Crystal record: VCrS4 (P2221)

VCrS4 was modelled from CrS2 (R-3m) by relaxing it anew from a structure of space group I-42d, then making a 2 + 2 superlattice of Cr and V (001) planes.

How was it computed?
VASP relaxed the cell in PBE, with PBE PAW potentials (S, V_sv, Cr_pv), a 500 eV cutoff, Gaussian smearing of 0.1 eV. A copy was also relaxed with the machine-learned potential MACE-MPA-0.

Computing times, on virtual CPUs of a shared server
Method | k-points | One run
PBE (VASP) | 6×6×3 | 3.2 min on 12 CPUs
MACE-MPA-0 | n/a | under 1 s on 1 CPU
One run is the wall time to compute the 12-atom cell from scratch, at fixed geometry with those k-points, plus any analysis of its bands, orbitals and charges, which differs between methods.

The density of states is a broadened average over interpolated bands, and can be 20% or more from the value at the Fermi level itself. The formation energy's elemental references include the S8 molecule. Bulk VCrS4 (2 + 2 superlattice) was computed with parallel spins. At its relaxed geometry under PBE, one antiparallel start ends about 135 meV per magnetic atom higher, and no other order was tried. A review of the runs doubts the density of states, as the average over energy may be far from the value at the Fermi level itself, and can even change the other way.

Where are the atoms?
data_VCrS4
_symmetry_space_group_name_H-M 'P2221'
_symmetry_Int_Tables_number 17
_cell_length_a 5.563
_cell_length_b 9.77
_cell_length_c 5.552
_cell_angle_alpha 90
_cell_angle_beta 90
_cell_angle_gamma 90
loop_
_atom_site_label
_atom_site_fract_x
_atom_site_fract_y
_atom_site_fract_z
S1 0.2566 0.2511 0.0372
S2 0.7214 0 0
S3 0.7945 0.5 0
V1 0.5 0.1245 0.25
Cr1 0 0.3748 0.25

What is known of its stability?
At 0 K, MACE-MPA-0 finds no imaginary vibration in a supercell of 48 atoms.

What does the calculation predict?
Formation energy (eV/atom): PBE gives −0.498, MACE-MPA-0 gives −0.497
Spin moment per atom (μB): PBE gives 0.50
Volume per atom (Å³): PBE gives 25.15, MACE-MPA-0 gives 24.05
Bulk modulus (GPa): MACE-MPA-0 gives 18
Density of states within 0.4 eV of E_F (states/eV per atom): PBE gives 0.41

It has no band gap in PBE, and the states at the Fermi level are mainly V d and Cr d.